Relaxed structures from a DFT study of interstitial C in GaP (F-43m)

They can include metastable forms and reference structures, such as a clean host or a free molecule. Learned potentials proposed many of the starting structures, and made any amorphous part.

A periodic cell (CGa27P27, net moment 2 μB), relaxed in HSE06:
55
Lattice="-8.178 0 8.178 0 8.178 8.178 -8.178 8.178 0" pbc="T T T"
Ga -0.187 2.67 2.685
P -6.824 6.847 4.035
P -4.096 4.098 4.081
P -9.619 9.514 4.096
Ga -2.705 2.74 5.42
Ga -5.478 5.478 5.411
Ga -8.189 8.2 5.42
Ga -2.731 8.168 5.437
Ga -5.505 0.025 5.495
P -12.183 9.537 6.744
P -6.823 4.101 6.785
P -9.532 6.803 6.774
P -4.114 6.823 6.794
P -6.835 9.552 6.794
P -9.543 12.286 6.793
Ga -5.229 2.882 7.995
Ga -2.744 5.46 8.146
Ga -13.67 5.499 8.172
Ga -8.183 5.459 8.166
Ga -10.868 8.172 8.159
Ga -5.478 8.188 8.16
Ga -0.253 8.242 8.245
Ga -8.192 10.923 8.159
P -14.272 9.304 9.209
P -9.58 4.109 9.494
P -12.174 6.742 9.521
P -6.835 6.823 9.531
P -9.536 9.552 9.53
P -4.122 9.552 9.523
P -6.831 12.281 9.525
C -15.899 9.519 9.606
P -12.237 12.316 9.554
P -9.652 14.958 9.568
Ga -10.87 5.423 10.905
Ga -5.507 5.44 10.899
Ga -8.192 8.184 10.903
Ga -2.819 8.165 10.921
Ga -10.889 10.916 10.895
Ga -5.466 10.924 10.891
Ga -8.199 13.643 10.874
Ga -13.417 8.062 10.975
P -15.075 12.217 12.19
P -9.532 6.805 12.269
P -12.242 9.577 12.297
P -6.821 9.55 12.253
P -9.549 12.294 12.267
P -12.358 14.988 12.29
Ga -13.687 10.929 13.593
Ga -8.187 10.908 13.605
Ga -16.323 13.646 13.639
Ga -10.946 13.644 13.615
P -9.619 9.594 14.937
P -12.338 12.298 14.964
P -15.074 15.082 15.075
Ga -10.971 10.945 16.323

A periodic cell (CGa27P27, charge -1, net moment 1 μB), relaxed in HSE06:
55
Lattice="-8.178 0 8.178 0 8.178 8.178 -8.178 8.178 0" pbc="T T T"
Ga -0.008 2.742 2.736
Ga -8.208 5.52 2.716
Ga -5.52 3.044 2.851
P -6.807 6.842 4.101
P -9.548 9.552 4.103
P -4.011 4.221 4.154
Ga -8.082 2.833 5.387
Ga -2.74 2.732 5.46
Ga -10.861 5.407 5.466
Ga -5.422 5.534 5.51
Ga -8.177 8.194 5.47
Ga -5.446 10.915 5.483
Ga -8.187 13.61 5.485
P -6.785 4.137 6.829
P -9.533 6.813 6.825
P -12.298 9.507 6.777
P -6.809 9.546 6.849
P -4.082 6.905 6.889
P -9.555 12.252 6.856
Ga -8.194 0.045 8.18
Ga -5.45 2.727 8.152
Ga -8.169 5.42 8.162
Ga -13.61 5.467 8.169
Ga -2.728 5.478 8.199
Ga -10.9 8.199 8.171
Ga -2.713 10.849 8.199
Ga -8.168 10.901 8.217
Ga -5.46 8.236 8.297
P -9.54 4.092 9.536
P -6.82 6.726 9.498
P -12.256 6.834 9.545
P -14.986 9.563 9.548
P -12.25 12.242 9.538
P -6.848 12.37 9.5
P -9.512 9.505 9.576
P -9.579 15.071 9.55
P -4.165 9.672 9.653
Ga -10.874 5.479 10.901
Ga -8.254 7.967 10.871
Ga -13.621 8.199 10.912
Ga -2.801 8.226 10.927
Ga -10.872 10.903 10.918
Ga -13.616 13.608 10.908
P -6.361 8.833 11.771
P -9.59 6.785 12.336
P -12.258 9.559 12.283
C -6.76 10.436 12.311
P -14.992 12.264 12.288
P -9.53 12.299 12.254
P -12.187 14.89 12.285
Ga -10.89 8.226 13.674
Ga -13.584 16.154 13.665
P -9.466 9.616 14.941
P -12.239 12.259 15.017
P -15.026 14.973 15.048

A periodic cell (CGa27P27, charge -2), relaxed in HSE06:
55
Lattice="-8.178 0 8.178 0 8.178 8.178 -8.178 8.178 0" pbc="T T T"
Ga -2.355 0.284 2.445
Ga -2.752 5.378 2.757
Ga -5.457 8.122 2.766
P -4.082 3.993 4.145
P -6.802 6.753 4.149
P -9.411 9.56 4.138
Ga -5.44 5.383 5.52
Ga -2.756 8.124 5.514
Ga -8.125 8.151 5.547
Ga -10.909 10.795 5.495
Ga -5.508 10.797 5.572
Ga -8.262 13.507 5.555
P -9.639 6.769 6.723
P -6.868 4.037 6.828
P -12.337 9.411 6.786
P -4.077 6.749 6.913
P -9.579 12.131 6.939
P -6.715 9.37 7.013
Ga -10.84 2.917 7.954
Ga -8.241 5.456 8.161
Ga -10.92 8.132 8.172
Ga -13.623 10.876 8.177
Ga -8.13 10.793 8.261
Ga -5.503 13.516 8.262
Ga -10.912 13.571 8.282
Ga -5.258 8.009 8.565
P -3.865 9.772 9.314
P -9.542 4.08 9.53
P -9.419 14.942 9.509
P -6.897 6.67 9.629
P -12.283 6.754 9.561
P -14.973 9.506 9.556
P -9.573 9.462 9.594
P -12.328 12.256 9.645
P -6.744 12.088 9.678
Ga -16.335 10.9 10.897
Ga -10.923 10.87 10.937
Ga -8.13 13.545 10.926
Ga -8.212 8.091 10.966
Ga -5.278 10.599 10.998
P -4.374 7.819 11.175
Ga -13.7 13.561 11.171
P -9.579 6.726 12.34
P -6.829 9.427 12.338
P -12.293 9.5 12.323
P -9.633 12.325 12.276
P -15.076 12.138 12.385
C -12.693 14.752 12.457
Ga -11.217 13.809 13.405
Ga -8.221 10.877 13.568
Ga -13.679 16.041 13.64
P -12.327 12.352 14.895
P -9.532 9.537 14.965
P -15.068 14.871 15.088
Ga -16.337 16.346 16.34

A periodic cell (CGa27P27, charge +4), relaxed in HSE06:
55
Lattice="-8.178 0 8.178 0 8.178 8.178 -8.178 8.178 0" pbc="T T T"
Ga -0.068 0.061 0.075
Ga -2.522 2.541 0.127
Ga -5.529 5.544 0.053
Ga -2.517 0.154 2.51
Ga -0.135 2.537 2.518
Ga -5.437 2.745 2.737
Ga -8.103 5.411 2.72
Ga -2.745 5.449 2.748
Ga -5.42 8.113 2.73
P -4.07 4.07 4.074
P -6.775 6.767 4.073
P -9.505 9.514 4.135
Ga -8.114 2.71 5.42
Ga -2.734 2.741 5.438
Ga -5.427 5.413 5.431
Ga -8.119 8.097 5.431
Ga -2.723 8.113 5.424
Ga -10.6 5.467 5.456
Ga -0.049 5.544 5.53
Ga -5.487 10.595 5.488
Ga -5.547 0.079 5.551
P -6.777 4.051 6.783
P -4.065 6.766 6.778
P -12.219 9.516 6.792
P -9.5 12.223 6.78
P -9.479 6.855 6.877
P -6.874 9.448 6.875
Ga -5.417 2.71 8.119
Ga -8.109 5.42 8.113
Ga -2.71 5.409 8.103
Ga -5.426 8.1 8.115
Ga -10.898 8.193 8.201
Ga -8.19 10.891 8.194
P -9.521 4.15 9.519
P -12.231 6.794 9.525
P -6.869 6.86 9.48
P -14.907 9.525 9.541
P -9.547 9.546 9.55
P -4.137 9.523 9.503
P -12.209 12.21 9.475
P -6.781 12.227 9.507
P -9.536 14.891 9.542
Ga -5.447 5.468 10.594
Ga -8.196 8.195 10.899
Ga -10.905 10.891 10.911
P -9.519 6.795 12.232
P -12.236 9.481 12.241
P -6.787 9.517 12.222
P -9.474 12.214 12.22
P -14.664 12.45 12.491
P -12.467 14.679 12.474
C -13.243 13.264 13.232
P -12.501 12.459 14.663
P -9.531 9.524 14.912
P -15.072 15.068 15.076

A periodic cell (CGa27P27, charge +3, net moment 1 μB), relaxed in HSE06:
55
Lattice="-8.178 0 8.178 0 8.178 8.178 -8.178 8.178 0" pbc="T T T"
Ga -0.021 0.016 0.027
Ga -5.494 5.496 0.005
Ga -2.487 2.493 0.2
Ga -2.548 0.042 2.591
Ga -0.05 2.562 2.592
Ga -5.44 2.733 2.739
Ga -8.101 5.407 2.703
Ga -2.74 5.456 2.746
Ga -5.422 8.106 2.715
P -4.066 4.068 4.073
P -6.783 6.771 4.074
P -9.5 9.504 4.136
Ga -8.136 2.724 5.432
Ga -2.727 2.729 5.441
Ga -5.429 5.415 5.432
Ga -10.637 5.465 5.424
Ga -8.119 8.104 5.447
Ga -2.739 8.129 5.432
Ga -5.511 0.069 5.502
Ga -0.048 5.513 5.504
Ga -5.48 10.643 5.452
P -6.786 4.061 6.795
P -4.074 6.771 6.792
P -12.227 9.524 6.797
P -9.52 12.231 6.791
P -9.492 6.837 6.862
P -6.847 9.467 6.859
Ga -5.422 2.705 8.128
Ga -8.127 5.418 8.128
Ga -2.711 5.411 8.121
Ga -5.428 8.113 8.13
Ga -10.902 8.185 8.193
Ga -8.182 10.895 8.184
P -12.241 6.782 9.512
P -6.871 6.856 9.492
P -14.922 9.509 9.528
P -9.548 9.55 9.54
P -12.219 12.213 9.483
P -6.772 12.228 9.507
P -9.508 14.908 9.519
P -9.498 4.128 9.561
P -4.117 9.486 9.55
Ga -5.439 5.467 10.616
Ga -8.204 8.2 10.906
Ga -10.906 10.887 10.909
P -9.534 6.812 12.249
P -12.248 9.48 12.229
P -6.813 9.537 12.237
P -9.477 12.224 12.21
P -12.459 14.772 12.441
P -14.732 12.475 12.482
C -13.298 13.346 13.217
P -12.505 12.486 14.617
P -9.533 9.52 14.933
P -15.032 15.041 15.022

A periodic cell (CGa27P27), relaxed in HSE06:
55
Lattice="-8.178 0 8.178 0 8.178 8.178 -8.178 8.178 0" pbc="T T T"
Ga -5.431 2.838 2.642
Ga -5.431 8.139 2.722
Ga -8.186 10.773 2.723
P -4.076 4.113 4.087
P -6.812 6.797 4.092
P -9.578 9.473 4.126
Ga -5.568 0.665 5.356
Ga -2.701 2.761 5.446
Ga -8.193 13.485 5.435
Ga -8.274 2.844 5.481
Ga -5.446 5.46 5.468
Ga -8.184 8.135 5.476
Ga -2.695 8.141 5.464
Ga -5.439 10.838 5.471
P -6.824 4.108 6.838
P -9.545 6.768 6.841
P -4.068 6.799 6.837
P -6.809 9.482 6.839
P -12.219 9.639 6.865
P -9.557 12.229 6.858
Ga -5.455 2.762 8.21
Ga -8.179 5.441 8.235
Ga -10.91 8.136 8.181
Ga -5.445 8.137 8.211
Ga -8.182 10.849 8.185
Ga -2.672 10.77 8.239
Ga -5.384 13.534 8.187
Ga -10.882 13.626 8.204
P -12.249 6.764 9.543
P -14.961 9.478 9.507
P -12.225 12.232 9.534
P -6.857 12.294 9.5
P -9.54 15.039 9.542
P -9.515 4.016 9.567
P -6.781 6.768 9.59
P -9.526 9.483 9.559
P -4.096 9.476 9.613
Ga -10.852 5.436 10.905
Ga -10.899 10.849 10.905
Ga -13.651 13.489 10.898
Ga -8.194 13.653 10.889
Ga -8.138 8.122 10.953
Ga -11.026 16.248 11.063
P -6.99 9.843 12.107
P -9.585 12.298 12.227
P -9.5 6.764 12.306
P -12.248 9.485 12.278
P -15.009 12.131 12.254
P -12.46 14.701 12.465
C -13.922 15.141 13.329
Ga -10.895 13.531 13.707
P -14.795 14.703 14.786
P -9.473 9.478 14.994
P -12.21 12.117 15.055
Ga -16.196 16.25 16.235

A periodic cell (CGa27P27, charge +2), relaxed in DD-RSH-CAM:
55
Lattice="-8.178 0 8.178 0 8.178 8.178 -8.178 8.178 0" pbc="T T T"
Ga -0.019 2.611 2.613
Ga -5.474 2.751 2.745
Ga -8.179 5.468 2.714
Ga -2.609 5.388 2.802
P -9.533 9.494 4.044
P -4.073 4.081 4.098
P -6.814 6.821 4.056
Ga -8.168 2.745 5.433
Ga -5.477 5.429 5.425
Ga -2.862 8.144 5.365
Ga -8.166 8.175 5.437
Ga -13.493 8.3 5.441
Ga -5.537 10.919 5.436
Ga -10.788 10.963 5.403
Ga -10.891 5.468 5.457
P -6.816 4.06 6.823
P -9.503 6.801 6.801
P -4.159 6.806 6.803
P -6.843 9.544 6.813
P -12.096 9.568 6.798
P -9.519 12.322 6.857
Ga -5.324 2.74 8.059
Ga -2.882 5.367 8.15
Ga -8.166 5.442 8.175
C -15.353 8.148 8.17
Ga -10.801 8.171 8.191
Ga -5.502 8.179 8.178
Ga -0.92 8.191 8.169
Ga -8.164 10.924 8.183
Ga -2.868 10.991 8.201
Ga -13.474 5.425 8.3
P -14.82 9.332 9.342
P -9.526 4.048 9.505
P -6.841 6.812 9.547
P -4.155 9.551 9.545
P -6.812 12.304 9.536
P -12.09 6.774 9.593
P -9.496 9.559 9.561
P -12.342 12.218 9.595
P -9.833 14.858 9.675
Ga -5.539 5.432 10.92
Ga -13.489 8.065 10.926
Ga -8.163 8.184 10.922
Ga -10.884 10.901 10.895
Ga -2.886 8.196 10.985
P -12.329 9.6 12.229
P -9.507 6.846 12.323
P -6.808 9.535 12.3
P -15.094 12.254 12.261
P -9.548 12.28 12.259
P -12.346 14.941 12.31
Ga -16.326 13.743 13.749
P -9.814 9.704 14.837
P -12.33 12.302 14.934
P -14.753 15.167 15.194

A periodic cell (CGa27P27, charge +1, net moment 1 μB), relaxed in DD-RSH-CAM:
55
Lattice="-8.178 0 8.178 0 8.178 8.178 -8.178 8.178 0" pbc="T T T"
Ga -5.437 2.816 2.649
Ga -5.447 8.125 2.715
Ga -8.226 10.743 2.68
P -4.083 4.105 4.082
P -6.825 6.792 4.086
P -9.596 9.468 4.122
Ga -2.651 2.817 5.437
Ga -2.713 8.125 5.448
Ga -8.187 13.476 5.371
Ga -5.456 0.806 5.452
Ga -8.259 2.816 5.473
Ga -5.453 5.457 5.454
Ga -8.196 8.127 5.461
Ga -5.452 10.795 5.457
P -6.825 4.107 6.824
P -9.564 6.761 6.815
P -4.083 6.793 6.826
P -6.831 9.47 6.832
P -9.511 12.283 6.865
P -12.131 9.761 6.955
Ga -8.205 5.423 8.207
Ga -10.909 8.122 8.176
Ga -5.46 8.126 8.195
Ga -2.677 10.744 8.229
Ga -8.178 10.849 8.177
Ga -5.368 13.478 8.193
Ga -10.885 13.656 8.203
Ga -5.471 2.818 8.256
P -9.542 4.01 9.546
P -12.271 6.763 9.522
P -14.961 9.467 9.491
P -9.542 9.497 9.545
P -6.866 12.284 9.511
P -9.544 15.053 9.543
P -6.811 6.76 9.567
P -4.119 9.468 9.595
P -12.222 12.283 9.576
Ga -10.879 5.425 10.882
Ga -8.176 8.119 10.909
Ga -10.909 10.85 10.909
Ga -13.716 13.477 10.9
Ga -8.202 13.659 10.884
Ga -11.039 16.271 11.039
P -6.96 9.763 12.129
P -15.033 12.07 12.232
P -9.573 12.284 12.221
P -9.518 6.761 12.275
P -12.253 9.47 12.256
P -12.454 14.699 12.461
C -13.632 15.255 13.633
Ga -10.893 13.476 13.719
P -14.806 14.699 14.809
P -9.489 9.464 14.967
P -12.227 12.074 15.038
Ga -16.223 16.27 16.227

A periodic cell (CGa27P27, net moment 2 μB), relaxed in DD-RSH-CAM:
55
Lattice="-8.178 0 8.178 0 8.178 8.178 -8.178 8.178 0" pbc="T T T"
Ga -0.184 2.67 2.686
P -6.827 6.85 4.033
P -4.098 4.099 4.082
P -9.619 9.511 4.096
Ga -2.703 2.742 5.42
Ga -5.482 5.479 5.409
Ga -8.188 8.2 5.422
Ga -2.731 8.167 5.437
Ga -5.507 0.024 5.498
P -12.182 9.535 6.743
P -6.826 4.103 6.784
P -9.532 6.803 6.774
P -4.116 6.823 6.793
P -6.836 9.552 6.796
P -9.541 12.288 6.792
Ga -5.23 2.885 7.993
Ga -2.745 5.459 8.145
Ga -13.672 5.5 8.172
Ga -8.182 5.462 8.166
Ga -10.868 8.17 8.16
Ga -5.477 8.189 8.16
Ga -0.252 8.241 8.243
Ga -8.193 10.923 8.159
P -14.273 9.3 9.204
P -9.577 4.108 9.491
P -12.171 6.738 9.521
P -6.834 6.826 9.531
P -9.536 9.552 9.53
P -4.12 9.553 9.522
P -6.83 12.28 9.525
C -15.898 9.517 9.607
P -12.238 12.318 9.558
P -9.652 14.956 9.569
Ga -10.866 5.42 10.908
Ga -5.509 5.441 10.9
Ga -8.191 8.184 10.903
Ga -2.821 8.163 10.922
Ga -10.889 10.915 10.896
Ga -5.465 10.924 10.891
Ga -8.198 13.641 10.874
Ga -13.417 8.061 10.975
P -15.076 12.216 12.188
P -9.53 6.805 12.271
P -6.819 9.549 12.252
P -12.243 9.58 12.299
P -9.549 12.295 12.268
P -12.361 14.989 12.292
Ga -13.689 10.93 13.595
Ga -8.185 10.907 13.603
Ga -16.318 13.646 13.639
Ga -10.946 13.644 13.615
P -9.617 9.596 14.936
P -12.341 12.3 14.963
P -15.077 15.083 15.077
Ga -10.972 10.946 16.32

A periodic cell (CGa27P27, charge -1, net moment 1 μB), relaxed in DD-RSH-CAM:
55
Lattice="-8.178 0 8.178 0 8.178 8.178 -8.178 8.178 0" pbc="T T T"
Ga -0.008 2.742 2.738
Ga -8.21 5.52 2.715
Ga -5.516 3.042 2.848
P -6.806 6.838 4.1
P -9.548 9.551 4.103
P -4.008 4.223 4.156
Ga -8.081 2.826 5.388
Ga -2.739 2.731 5.459
Ga -10.856 5.403 5.469
Ga -5.42 5.535 5.513
Ga -8.176 8.192 5.469
Ga -5.447 10.915 5.484
Ga -8.188 13.61 5.486
P -6.784 4.135 6.828
P -9.534 6.816 6.826
P -12.3 9.508 6.773
P -6.809 9.545 6.848
P -4.084 6.91 6.894
P -9.556 12.251 6.858
Ga -8.196 0.047 8.183
Ga -5.449 2.726 8.152
Ga -8.171 5.418 8.159
Ga -13.608 5.468 8.167
Ga -2.729 5.478 8.199
Ga -10.903 8.202 8.169
Ga -2.712 10.845 8.199
Ga -8.167 10.899 8.217
Ga -5.462 8.238 8.304
P -9.54 4.09 9.534
P -6.821 6.723 9.497
P -12.257 6.835 9.545
P -14.986 9.565 9.549
P -12.25 12.241 9.538
P -6.849 12.371 9.498
P -9.512 9.506 9.575
P -9.583 15.074 9.551
P -4.166 9.676 9.655
Ga -10.871 5.48 10.898
Ga -8.257 7.967 10.87
Ga -13.623 8.198 10.913
Ga -2.805 8.227 10.929
Ga -10.873 10.902 10.917
Ga -13.616 13.608 10.909
P -6.353 8.837 11.759
P -9.592 6.788 12.342
P -12.26 9.561 12.283
C -6.757 10.433 12.31
P -14.992 12.266 12.289
P -9.528 12.294 12.252
P -12.184 14.887 12.286
Ga -10.894 8.229 13.677
Ga -13.584 16.153 13.664
P -9.464 9.617 14.94
P -12.237 12.257 15.018
P -15.03 14.977 15.049

A periodic cell (CGa27P27, charge -2), relaxed in DD-RSH-CAM:
55
Lattice="-8.178 0 8.178 0 8.178 8.178 -8.178 8.178 0" pbc="T T T"
Ga -2.348 0.29 2.441
Ga -2.754 5.377 2.757
Ga -5.456 8.122 2.766
P -4.085 3.993 4.145
P -6.801 6.753 4.15
P -9.405 9.559 4.146
Ga -5.44 5.382 5.521
Ga -2.758 8.124 5.514
Ga -10.911 10.793 5.496
Ga -8.118 8.149 5.554
Ga -5.509 10.793 5.578
Ga -8.264 13.506 5.557
P -9.642 6.769 6.717
P -6.87 4.037 6.827
P -12.342 9.411 6.783
P -4.08 6.751 6.915
P -9.579 12.126 6.942
P -6.706 9.362 7.025
Ga -10.839 2.926 7.944
Ga -8.245 5.456 8.155
Ga -10.921 8.132 8.17
Ga -13.622 10.878 8.175
Ga -8.125 10.791 8.263
Ga -5.504 13.51 8.266
Ga -10.914 13.57 8.282
Ga -5.257 8.005 8.573
P -3.864 9.775 9.307
P -9.543 4.08 9.53
P -9.416 14.935 9.511
P -6.902 6.667 9.627
P -12.283 6.754 9.559
P -14.97 9.507 9.555
P -9.574 9.463 9.594
P -12.332 12.259 9.647
P -6.736 12.077 9.687
Ga -16.334 10.901 10.896
Ga -10.923 10.872 10.936
Ga -8.124 13.54 10.927
Ga -8.213 8.091 10.966
Ga -5.274 10.589 11.002
P -4.377 7.823 11.172
Ga -13.703 13.563 11.169
P -9.581 6.726 12.34
P -6.832 9.428 12.342
P -12.293 9.503 12.323
P -9.636 12.331 12.277
P -15.075 12.136 12.388
C -12.696 14.758 12.451
Ga -11.217 13.818 13.395
Ga -8.224 10.88 13.566
Ga -13.682 16.043 13.638
P -12.329 12.363 14.885
P -9.532 9.537 14.964
P -15.067 14.869 15.089
Ga -16.337 16.346 16.341

A periodic cell (CGa27P27, charge +4), relaxed in DD-RSH-CAM:
55
Lattice="-8.178 0 8.178 0 8.178 8.178 -8.178 8.178 0" pbc="T T T"
Ga -5.526 5.542 0.048
Ga -0.074 0.066 0.082
Ga -2.533 2.554 0.121
Ga -2.53 0.15 2.522
Ga -0.13 2.55 2.53
Ga -5.436 2.745 2.737
Ga -8.101 5.41 2.717
Ga -2.746 5.448 2.748
Ga -5.419 8.111 2.729
P -4.07 4.07 4.074
P -6.774 6.766 4.072
P -9.504 9.515 4.137
Ga -8.113 2.707 5.42
Ga -2.734 2.741 5.437
Ga -5.427 5.412 5.43
Ga -8.118 8.095 5.431
Ga -2.721 8.111 5.423
Ga -5.543 0.074 5.547
Ga -10.597 5.467 5.457
Ga -0.044 5.541 5.526
Ga -5.489 10.591 5.49
P -6.776 4.049 6.782
P -4.064 6.765 6.776
P -12.217 9.514 6.789
P -9.496 12.221 6.776
P -9.479 6.859 6.881
P -6.879 9.447 6.88
Ga -5.416 2.706 8.118
Ga -8.107 5.42 8.112
Ga -2.707 5.408 8.101
Ga -5.425 8.098 8.114
Ga -10.899 8.195 8.204
Ga -8.192 10.892 8.197
P -9.522 4.154 9.519
P -12.229 6.792 9.523
P -6.874 6.864 9.48
P -14.907 9.53 9.547
P -4.14 9.524 9.501
P -12.208 12.209 9.471
P -6.777 12.225 9.504
P -9.543 14.89 9.548
P -9.55 9.55 9.553
Ga -5.448 5.467 10.59
Ga -8.199 8.198 10.9
Ga -10.908 10.894 10.914
P -9.517 6.793 12.23
P -12.235 9.48 12.241
P -6.784 9.515 12.22
P -9.471 12.213 12.219
P -14.66 12.447 12.488
P -12.463 14.675 12.471
C -13.241 13.261 13.229
P -12.498 12.456 14.659
P -9.537 9.529 14.913
P -15.075 15.071 15.079

A periodic cell (CGa27P27, charge +3, net moment 1 μB), relaxed in DD-RSH-CAM:
55
Lattice="-8.178 0 8.178 0 8.178 8.178 -8.178 8.178 0" pbc="T T T"
Ga -0.036 0.031 0.04
Ga -2.518 2.523 0.174
Ga -10.765 8.195 2.627
Ga -8.206 10.77 2.623
Ga -5.436 2.732 2.733
Ga -8.101 5.413 2.696
Ga -2.738 5.451 2.743
Ga -5.426 8.107 2.711
P -4.065 4.067 4.073
P -6.783 6.772 4.074
P -9.505 9.509 4.127
Ga -8.133 2.719 5.431
Ga -2.723 2.726 5.437
Ga -5.428 5.415 5.43
Ga -10.628 5.47 5.428
Ga -8.126 8.109 5.437
Ga -2.732 8.125 5.432
Ga -5.517 0.065 5.508
Ga -0.038 5.518 5.503
Ga -5.485 10.625 5.458
P -6.784 4.06 6.791
P -4.072 6.771 6.789
P -12.225 9.522 6.792
P -9.511 12.23 6.782
P -9.486 6.844 6.868
P -6.857 9.46 6.865
Ga -5.423 2.701 8.126
Ga -8.129 5.411 8.129
Ga -2.701 5.416 8.116
Ga -5.421 8.116 8.132
Ga -13.672 5.502 8.18
Ga -10.901 8.188 8.194
Ga -8.185 10.895 8.186
P -12.237 6.782 9.511
P -6.875 6.861 9.483
P -14.924 9.517 9.533
P -4.114 9.489 9.55
P -9.552 9.555 9.544
P -12.216 12.216 9.474
P -6.768 12.228 9.501
P -9.518 14.914 9.526
P -9.5 4.125 9.561
Ga -5.443 5.471 10.611
Ga -8.203 8.201 10.902
Ga -10.91 10.895 10.91
P -9.529 6.808 12.242
P -12.244 9.476 12.226
P -6.806 9.534 12.231
P -9.471 12.224 12.207
P -12.459 14.754 12.446
P -14.715 12.459 12.476
C -13.293 13.331 13.232
P -12.49 12.461 14.623
P -9.539 9.527 14.931
P -15.041 15.05 15.034

A periodic cell (CGa27P27), relaxed in DD-RSH-CAM:
55
Lattice="-8.178 0 8.178 0 8.178 8.178 -8.178 8.178 0" pbc="T T T"
Ga -5.43 2.841 2.637
Ga -5.432 8.14 2.722
Ga -8.189 10.767 2.72
P -4.076 4.113 4.087
P -6.812 6.798 4.092
P -9.581 9.472 4.126
Ga -5.575 0.665 5.351
Ga -2.699 2.762 5.448
Ga -8.192 13.484 5.431
Ga -8.278 2.847 5.482
Ga -5.446 5.46 5.468
Ga -8.184 8.135 5.476
Ga -2.694 8.143 5.466
Ga -5.439 10.839 5.472
P -6.823 4.109 6.838
P -9.545 6.769 6.841
P -4.068 6.8 6.836
P -6.809 9.483 6.838
P -12.219 9.637 6.864
P -9.555 12.233 6.862
Ga -5.453 2.764 8.211
Ga -8.18 5.441 8.236
Ga -10.91 8.136 8.18
Ga -5.442 8.139 8.211
Ga -8.183 10.846 8.186
Ga -2.668 10.761 8.243
Ga -5.382 13.533 8.188
Ga -10.879 13.632 8.207
P -12.249 6.765 9.543
P -14.96 9.476 9.504
P -12.221 12.237 9.536
P -6.862 12.298 9.497
P -9.539 15.051 9.543
P -9.516 4.014 9.567
P -6.778 6.769 9.588
P -9.524 9.479 9.561
P -4.094 9.471 9.62
Ga -10.851 5.436 10.905
Ga -10.898 10.846 10.905
Ga -13.655 13.489 10.898
Ga -8.196 13.659 10.887
Ga -8.136 8.118 10.954
Ga -11.028 16.24 11.071
P -6.999 9.852 12.098
P -9.587 12.302 12.222
P -9.502 6.766 12.309
P -12.248 9.485 12.279
P -15.012 12.125 12.252
P -12.463 14.703 12.469
C -13.932 15.138 13.318
Ga -10.895 13.53 13.709
P -14.791 14.705 14.783
P -9.465 9.473 14.998
P -12.207 12.113 15.059
Ga -16.187 16.242 16.233

A periodic cell (CGa27P27, charge -1, atomic moments summing to 0.5 μB), relaxed in r2SCAN:
55
Lattice="-8.178 0 8.178 0 8.178 8.178 -8.178 8.178 0" pbc="T T T"
Ga -2.624 0.204 2.721
Ga -0.025 2.71 2.72
Ga -2.725 5.441 2.73
Ga -8.19 5.451 2.738
Ga -5.459 8.172 2.733
P -4.091 4.085 4.106
P -6.823 6.808 4.108
P -9.485 9.595 4.15
Ga -5.483 0.216 5.529
Ga -5.465 5.441 5.473
Ga -8.202 8.145 5.491
Ga -2.725 8.161 5.471
Ga -5.481 10.827 5.515
Ga -10.888 10.941 5.491
Ga -8.161 13.621 5.467
P -9.643 6.756 6.733
P -6.848 4.091 6.83
P -4.092 6.795 6.841
P -6.814 9.448 6.894
P -12.237 9.593 6.882
P -9.516 12.283 6.871
Ga -5.471 2.725 8.175
Ga -8.196 5.489 8.189
Ga -10.89 8.151 8.167
Ga -8.17 10.868 8.207
Ga -10.914 13.632 8.223
Ga -8.18 16.33 8.172
Ga -5.433 8.11 8.288
P -9.548 4.081 9.531
P -12.267 6.808 9.547
P -15.004 9.527 9.541
P -4.071 9.605 9.502
P -12.236 12.156 9.505
P -6.819 12.275 9.547
P -6.745 6.686 9.643
P -9.498 9.459 9.559
P -9.555 15.018 9.584
Ga -8.107 8.119 10.938
Ga -10.868 10.841 10.898
Ga -5.46 10.904 10.909
Ga -13.607 13.3 10.989
P -4.52 7.564 11.823
P -9.549 12.246 12.249
P -9.536 6.792 12.283
P -12.268 9.516 12.285
P -6.892 9.622 12.29
P -15.074 12.127 12.331
C -12.378 14.087 12.26
Ga -11.045 13.53 13.516
Ga -8.231 10.943 13.635
P -9.546 9.538 15.004
P -12.297 12.224 15.009
P -14.951 15.013 14.971
Ga -10.918 10.925 16.333
Ga -13.627 13.626 16.35
